Orthorhombic Au9CuAg2 from first principles

This crystal was built from Au3Cu (Pmmm) by replacing 66.7% of the Cu by Ag in an ordered pattern.

How was it computed?
Structure relaxed by PBEsol in a DFT program. Relaxed separately: the hybrid HSE06 and the machine-learned potential PET-OMat-S.

Computing times, on virtual CPUs of a shared AMD EPYC server
Method | k-points | One run
PBEsol | 9×9×5 | 2.4 min on 1 CPU
r2SCAN | 9×9×5 | 60 s on 2 CPUs
HSE06 | 9×9×5 | 1.9 min on 16 CPUs
HISS | 9×9×5 | 1.7 min on 16 CPUs
PET-OMat-S | n/a | under 1 s on 1 CPU
One run is the wall time to compute the 12-atom cell from scratch, at fixed geometry with those k-points, plus any analysis of its bands, orbitals and charges, which differs between methods.

HSE06 tends to make a metal's bands too wide and its moments too large, so a GGA is often nearer to measurement. The density of states is a broadened average over interpolated bands, and can be 20% or more from the value at the Fermi level itself. The k-mesh alone can make changes of about 3% in the density of states, so its trend here is hardly resolved.

What does the calculation predict?
Property | PBEsol | HSE06 | PET-OMat-S
Formation energy (eV/atom) | −0.017 | −0.022 | −0.024
Volume per atom (Å³) | 16.50 | 17.14 | 17.42
Bulk modulus (GPa) | 164 | n/a | 124
Density of states within 0.4 eV of E_F (states/eV per atom) | 0.27 | 0.23 | n/a
Shear modulus (GPa) | 31 | n/a | 15

It has no band gap in PBEsol, and the states at the Fermi level are mainly Au s and Au d. It has none in HSE06 or HISS either.

What is known of its stability?
At 0 K, PBEsol finds no imaginary vibration at the zone centre. Its PBEsol energy of mixing from Au3Cu and Au3Ag in the P4/mmm structure is +15 meV/atom.

Where are the atoms?
The crystal is orthorhombic (Cmmm). Its primitive cell in extended XYZ format, in Å:
12
Lattice="2.8209 2.8209 0 -5.7091 2.8882 0 0 0 8.1639" pbc="T T T"
Ag -0.021 0.021 0
Ag -2.845 2.845 0
Cu -0.022 2.843 0
Au -0.001 0.001 4.082
Au -2.865 2.865 4.082
Au -0.022 2.843 4.082
Au 1.393 1.428 1.99
Au -1.438 4.259 1.99
Au -1.433 1.433 1.95
Au 1.393 1.428 6.174
Au -1.438 4.259 6.174
Au -1.433 1.433 6.214